Crystal record: Nb3Mo3RhAl (Pmm2)

This crystal was built from Nb3Mo3PtAl (Pmm2; itself made from Mo3Pt by substitution) by replacing Pt by Rh.

How was it computed?
We optimised the atoms and lattice with plane-wave LDA in VASP, keeping the symmetry. For comparison we relaxed it with the machine-learned potential PET-OMat-S and r2SCAN+rVV10 (VASP).

Computing times, on virtual CPUs of a shared server
Method | k-points | Work | Runs | Total CPU time
LDA (VASP) | 7×7×7 | 4 cells of 8 atoms, relaxed | 31 | 1.7 h
r2SCAN+rVV10 (VASP) | 7×7×7 | 2 cells of 8 atoms, relaxed | 17 | 2.4 h
PET-OMat-S | n/a | 4 cells of 8 atoms, relaxed, with phonons and elastic constants | 246 | 1.6 min
This crystal was computed as one of a series. A total includes any relaxation, mostly from another method's geometry, and further runs for band edges, spin states, other properties or references, whose cells and meshes can differ.

The density of states is a broadened average over interpolated bands, and can be 20% or more from the value at the Fermi level itself.

Where are the atoms?
Orthorhombic, Pmm2 (No. 25), with a = 4.997 Å, b = 5.019 Å, c = 4.961 Å
Al 1a (0, 0, 0.998)
Nb 1b (0, 1/2, 0.256), 2h (1/2, 0.251, 0.995)
Mo 1b (0, 1/2, 0.755), 2e (0.250, 0, 0.502)
Rh 1d (1/2, 1/2, 0.497)

What is known of its stability?
At 0 K, PET-OMat-S finds no imaginary vibration in a supercell of 64 atoms.

What does the calculation predict?
Property | LDA | PET-OMat-S | r2SCAN+rVV10
Formation energy (eV/atom) | −0.182 | −0.205 | −0.170
Volume per atom (Å³) | 15.55 | 16.39 | 16.19
Bulk modulus (GPa) | n/a | 200 | n/a
Density of states at E_F (states/eV per atom) | 1.18 | n/a | 1.16

It has no band gap in LDA, and the states at the Fermi level are mainly Mo d and Nb d.